Relaxed structures: Ti2CSi

Films of Ti2CSi with (100) faces were cut to different thicknesses. Each has the bulk's composition, and bare surfaces. Indices refer to the conventional cell of the ordered crystal (Imm2). The in-plane lattice was held at the bulk's, and all atoms relaxed.

The (100) surface of Ti2CSi (Imm2), 4.4 Å film, relaxed in PBEsol (GPAW):
12
Lattice="4.655 0.0001 0 -0.0001 7.033 0 0 0 15.937" pbc="T T F"
Si 4.452 5.275 6.33
Ti 2.171 3.79 6.534
Ti 2.171 6.759 6.534
C 1.227 1.758 6.575
Ti 0.105 0.431 7.969
Si 2.553 1.758 7.969
Ti 0.105 3.085 7.969
C 3.303 5.275 7.969
C 1.227 1.758 9.362
Ti 2.171 3.79 9.403
Ti 2.171 6.759 9.403
Si 4.452 5.275 9.607

The (100) surface of Ti2CSi (Imm2), 5.9 Å film, relaxed in PBEsol (GPAW):
16
Lattice="4.655 0.0001 0 -0.0001 7.033 0 0 0 17.4055" pbc="T T F"
Si 4.498 5.275 6.253
Ti 2.195 3.755 6.553
Ti 2.195 6.795 6.553
C 1.208 1.758 6.661
Ti 0.023 0.434 7.933
Ti 0.023 3.083 7.933
C 3.308 5.275 7.853
Si 2.404 1.758 8.149
Si 0.076 5.275 9.256
Ti 2.351 3.95 9.472
Ti 2.351 6.599 9.472
C 0.981 1.758 9.553
C 3.535 5.275 10.744
Ti 4.523 0.239 10.853
Ti 4.523 3.278 10.853
Si 2.17 1.758 11.152

The (100) surface of Ti2CSi (Imm2), 7.3 Å film, relaxed in PBEsol (GPAW):
20
Lattice="4.655 0.0001 0 -0.0001 7.033 0 0 0 18.874" pbc="T T F"
Si 4.48 5.275 6.291
Ti 2.178 3.775 6.543
Ti 2.178 6.775 6.543
C 1.206 1.758 6.606
Ti 0.039 0.416 7.922
Ti 0.039 3.1 7.922
C 3.322 5.275 7.916
Si 2.436 1.758 8.052
C 1.028 1.758 9.437
Ti 2.282 3.949 9.437
Si 4.619 5.275 9.437
Ti 2.282 6.6 9.437
Si 2.436 1.758 10.822
Ti 0.039 0.416 10.952
Ti 0.039 3.1 10.952
C 3.322 5.275 10.958
C 1.206 1.758 12.269
Ti 2.178 3.775 12.331
Ti 2.178 6.775 12.331
Si 4.48 5.275 12.583

The (100) surface of Ti2CSi (Imm2), 8.8 Å film, relaxed in PBEsol (GPAW):
24
Lattice="4.655 0.0001 0 -0.0001 7.033 0 0 0 20.3426" pbc="T T F"
Si 4.468 5.275 6.269
Ti 2.176 3.767 6.544
Ti 2.176 6.783 6.544
C 1.205 1.758 6.633
Ti 0.039 0.426 7.913
Ti 0.039 3.091 7.913
C 3.3 5.275 7.89
Si 2.442 1.758 8.081
Ti 2.285 3.94 9.433
Si 4.647 5.275 9.35
Ti 2.285 6.61 9.433
C 1.047 1.758 9.487
Ti 4.613 0.423 10.91
Ti 4.613 3.093 10.91
C 3.374 5.275 10.856
Si 2.319 1.758 10.992
Si 0.114 5.275 12.262
Ti 2.366 3.942 12.43
Ti 2.366 6.607 12.43
C 0.972 1.758 12.453
C 3.533 5.275 13.709
Ti 4.504 0.25 13.799
Ti 4.504 3.266 13.799
Si 2.141 1.758 14.073
